Tetragonal Zn2TaNb3Ge4Sb2 from first principles

Zn2TaNb3Ge4Sb2 was modelled from BiNb2Ge2Sb (P4mm; itself made from TiGeSb by substitution) by replacing 25% of the Nb by Ta in an ordered pattern, then replacing Bi by Zn.

How was it computed?
PBEsol: plane-wave DFT (VASP), gave the structure
SevenNet-l3i5: machine-learned potential, relaxed for itself
r2SCAN+rVV10: meta-GGA DFT (VASP), at the PBEsol geometry

Computing times, on virtual CPUs of a shared server
Method | k-points | One run
PBEsol (VASP) | 6×6×6 | 4 min on 4 CPUs
r2SCAN+rVV10 (VASP) | 6×6×6 | 12 min on 6 CPUs
SevenNet-l3i5 | n/a | under 1 s on 1 CPU
One run is the wall time to compute the 12-atom cell from scratch, at fixed geometry with those k-points, plus any analysis of its bands, orbitals and charges, which differs between methods.

The density of states is a broadened average over interpolated bands, and can be 20% or more from the value at the Fermi level itself.

What does the calculation predict?
Property | PBEsol | SevenNet-l3i5 | r2SCAN+rVV10
Formation energy (eV/atom) | −0.116 | −0.111 | n/a
Volume per atom (Å³) | 17.92 | 18.48 | n/a
Bulk modulus (GPa) | n/a | 135 | n/a
Density of states within 0.4 eV of E_F (states/eV per atom) | 0.60 | n/a | 0.54

It has no band gap in PBEsol.

What is known of its stability?
At 0 K, SevenNet-l3i5 finds no imaginary vibration in a supercell of 48 atoms.

Where are the atoms?
data_Zn2TaNb3Ge4Sb2
_symmetry_space_group_name_H-M 'I4mm'
_symmetry_Int_Tables_number 107
_cell_length_a 5.103
_cell_length_b 5.103
_cell_length_c 16.521
_cell_angle_alpha 90
_cell_angle_beta 90
_cell_angle_gamma 90
loop_
_atom_site_label
_atom_site_fract_x
_atom_site_fract_y
_atom_site_fract_z
Ge1 0.2499 0.2499 0.0037
Ta1 0 0 0.3802
Nb1 0 0 0.88
Nb2 0 0.5 0.1236
Sb1 0 0.5 0.299
Zn1 0 0 0.1904
Zn2 0 0 0.6894